Relaxed structures: Ti2CdAu

In Ti2CdAu, a fraction x of the Ti atoms was replaced by Zr. Every composition used one cell of 16 atoms with 8 of these sites, and the atoms and the lattice relaxed.

Ti2CdAu (P21/m), relaxed in r2SCAN (VASP):
{"group": "P2_1/m", "cell": {"a": 6.368, "b": 3.271, "c": 13.589, "beta": 90.13}, "sites": [["Au", "2e", 0.3594, 0.75, 0.185], ["Au", "2e", 0.3656, 0.75, 0.9378], ["Cd", "2e", 0.3638, 0.75, 0.4372], ["Cd", "2e", 0.3732, 0.75, 0.6924], ["Ti", "2e", 0.1053, 0.25, 0.5676], ["Ti", "2e", 0.1169, 0.25, 0.2991], ["Ti", "2e", 0.1289, 0.25, 0.8252], ["Ti", "2e", 0.1384, 0.25, 0.059]]}

Ti2CdAu (P21/m), relaxed in PBEsol (GPAW):
{"group": "P2_1/m", "cell": {"a": 6.271, "b": 3.244, "c": 13.53, "beta": 90.12}, "sites": [["Au", "2e", 0.3607, 0.75, 0.1857], ["Au", "2e", 0.3651, 0.75, 0.9379], ["Cd", "2e", 0.3655, 0.75, 0.4368], ["Cd", "2e", 0.3728, 0.75, 0.6919], ["Ti", "2e", 0.1071, 0.25, 0.5667], ["Ti", "2e", 0.1165, 0.25, 0.3008], ["Ti", "2e", 0.1282, 0.25, 0.8237], ["Ti", "2e", 0.1368, 0.25, 0.0596]]}

Zr3Ti5Cd4Au4 (Pm), relaxed in PBEsol (GPAW):
{"group": "Pm", "cell": {"a": 6.289, "b": 3.279, "c": 14.248, "beta": 90.11}, "sites": [["Au", "1a", 0.3697, 0, 0.3759], ["Au", "1a", 0.3769, 0, 0.1233], ["Au", "1b", 0.6351, 0.5, 0.2494], ["Au", "1b", 0.6364, 0.5, 0.0061], ["Cd", "1a", 0.366, 0, 0.6168], ["Cd", "1a", 0.3707, 0, 0.8863], ["Cd", "1b", 0.6153, 0.5, 0.7518], ["Cd", "1b", 0.6266, 0.5, 0.4908], ["Ti", "1a", 0.854, 0, 0.1278], ["Ti", "1a", 0.8631, 0, 0.363], ["Ti", "1b", 0.1162, 0.5, 0.4818], ["Ti", "1b", 0.127, 0.5, 0.7539], ["Ti", "1b", 0.1316, 0.5, 0.0181], ["Zr", "1a", 0.8811, 0, 0.8862], ["Zr", "1a", 0.8868, 0, 0.6218], ["Zr", "1b", 0.1434, 0.5, 0.2471]]}

Zr5Ti3Cd4Au4 (Pm), relaxed in PBEsol (GPAW):
{"group": "Pm", "cell": {"a": 6.337, "b": 3.345, "c": 14.428, "beta": 90.11}, "sites": [["Au", "1a", 0.3708, 0, 0.1249], ["Au", "1a", 0.3787, 0, 0.3769], ["Au", "1b", 0.6194, 0.5, 0.0022], ["Au", "1b", 0.6258, 0.5, 0.2527], ["Cd", "1a", 0.3718, 0, 0.8821], ["Cd", "1a", 0.3807, 0, 0.6186], ["Cd", "1b", 0.6295, 0.5, 0.7476], ["Cd", "1b", 0.6328, 0.5, 0.495], ["Ti", "1a", 0.8543, 0, 0.3618], ["Ti", "1a", 0.881, 0, 0.6198], ["Ti", "1b", 0.1425, 0.5, 0.015], ["Zr", "1a", 0.8504, 0, 0.1272], ["Zr", "1a", 0.8749, 0, 0.8891], ["Zr", "1b", 0.118, 0.5, 0.488], ["Zr", "1b", 0.1207, 0.5, 0.7482], ["Zr", "1b", 0.1489, 0.5, 0.2511]]}

Zr3TiCd2Au2 (P21/m), relaxed in PBEsol (GPAW):
{"group": "P2_1/m", "cell": {"a": 6.318, "b": 3.336, "c": 14.795, "beta": 90.07}, "sites": [["Au", "2e", 0.372, 0.75, 0.9375], ["Au", "2e", 0.3783, 0.75, 0.1828], ["Cd", "2e", 0.3722, 0.75, 0.7003], ["Cd", "2e", 0.3752, 0.75, 0.4311], ["Ti", "2e", 0.1431, 0.25, 0.83], ["Zr", "2e", 0.1221, 0.25, 0.2941], ["Zr", "2e", 0.1263, 0.25, 0.567], ["Zr", "2e", 0.1488, 0.25, 0.0605]]}

Zr2CdAu (P21/m), relaxed in PBEsol (GPAW):
{"group": "P2_1/m", "cell": {"a": 6.414, "b": 3.4, "c": 14.827, "beta": 90.05}, "sites": [["Au", "2e", 0.3743, 0.75, 0.1849], ["Au", "2e", 0.3803, 0.75, 0.939], ["Cd", "2e", 0.3738, 0.75, 0.4356], ["Cd", "2e", 0.3817, 0.75, 0.6928], ["Zr", "2e", 0.1221, 0.25, 0.5671], ["Zr", "2e", 0.1305, 0.25, 0.2987], ["Zr", "2e", 0.1476, 0.25, 0.8258], ["Zr", "2e", 0.1542, 0.25, 0.0593]]}
